Hexagonal Ag2Cr3TaO8 from first principles

The starting structure is that of Li2Cr3NbO8 (P63mc), with Nb replaced by Ta, and Li replaced by Ag.

VASP relaxed the atoms and the lattice in PBE+U, with PBE PAW potentials (O, Cr_pv, Ag, Ta_pv), a 520 eV cutoff, Gaussian smearing of 0.05 eV, U = 3.7 eV on Cr d and 4×4×2 k-points along the computed cell's own vectors. r2SCAN was run once at that geometry, with no U, from the same starting spins. Its potential for Cr has the 3p shell in the core. The spins are collinear and spin–orbit coupling is left out, so no moment has an orbital part. An atom's moment is the part within a sphere round it, so the atoms' moments needn't add up to the cell's. In a test, such moments on V to Ni lay typically 0.2 to 0.4 μB from measured ordered moments. In a test, a search of spin orders like the one below ended with antiparallel spins for three in four known antiferromagnets, and with parallel ones for seven in eight ferromagnets.

Computing times, on virtual CPUs of a shared Intel Xeon server
Method | k-points | Work | Runs | Total CPU time
PBE+U (VASP) | 4×4×2 | 1 cell of 28 atoms, relaxed | 4 | 88 min
r2SCAN (VASP) | 4×4×2 | 1 cell of 28 atoms, fixed geometry | 1 | 39 min
A total includes any relaxation, mostly from another method's geometry, and further runs for band edges, spin states, other properties or references, whose cells and meshes can differ.

The PBE+U formation energy is against the pure elements, each relaxed by the same method but with no U on Cr. It includes the fitted corrections of Wang et al. (2021) that the Materials Project uses: −0.687 eV for each O and −1.999 eV for each Cr. In a test on known compounds, such values lay typically 0.05 eV per atom from measured enthalpies, and over 0.18 in one case of ten. It doesn't show whether the crystal is stable against other compounds.

Net spin moment of the 28-atom cell: PBE+U gives 18.00 μB, r2SCAN gives 18.00 μB
Formation energy: PBE+U gives −2.043 eV/atom
Volume: PBE+U gives 12.14 Å³ per atom

In PBE+U the state given has parallel spins, and a gap at the computed k-points. Its spins started with sizes of 4 μB on Cr. The crystal was first relaxed from a start with parallel spins, and two other patterns of signs were then tried at that geometry. The first state is the one given. The nearest other had antiparallel spins that cancel, and lay within 1 meV per atom of Cr of it, above or below. So small a difference leaves the true order open. The relaxation kept the symmetry of the atoms and their starting spins. Any distortions of under 0.02 Å were then averaged out.

The crystal is hexagonal (P63mc). Its 28-atom cell in POSCAR format:
Ag2Cr3TaO8
1.0
6.2569 0 0
-3.1284 5.4186 0
0 0 10.0266
O Cr Ag Ta
16 6 4 2
Direct
0.1819 0.8181 0.6022
0.0634 0.5317 0.3394
0.3333 0.6667 0.1231
0 0 0.2782
0 0 0.7782
0.1819 0.3638 0.6022
0.4683 0.9366 0.3394
0.4683 0.5317 0.3394
0.3638 0.1819 0.1022
0.6362 0.8181 0.6022
0.5317 0.4683 0.8394
0.5317 0.0634 0.8394
0.6667 0.3333 0.6231
0.8181 0.6362 0.1022
0.9366 0.4683 0.8394
0.8181 0.1819 0.1022
0.1743 0.8257 0.2162
0.1743 0.3486 0.2162
0.6514 0.8257 0.2162
0.3486 0.1743 0.7162
0.8257 0.6514 0.7162
0.8257 0.1743 0.7162
0.3333 0.6667 0.8969
0 0 0.9842
0 0 0.4842
0.6667 0.3333 0.3969
0.3333 0.6667 0.4979
0.6667 0.3333 0.9979

Spin moments in μB, in the same order of atoms:
PBE+U: −0.02 −0.07 −0.04 −0.02 −0.02 −0.02 −0.07 −0.07 −0.02 −0.02 −0.07 −0.07 −0.04 −0.02 −0.07 −0.02 3.00 3.00 3.00 3.00 3.00 3.00 −0.02 0.02 0.02 −0.02 0.04 0.04
r2SCAN: −0.01 −0.05 0.00 0.02 0.02 −0.01 −0.05 −0.05 −0.01 −0.01 −0.05 −0.05 0.00 −0.01 −0.05 −0.01 2.94 2.94 2.94 2.94 2.94 2.94 −0.01 0.03 0.03 −0.01 0.05 0.05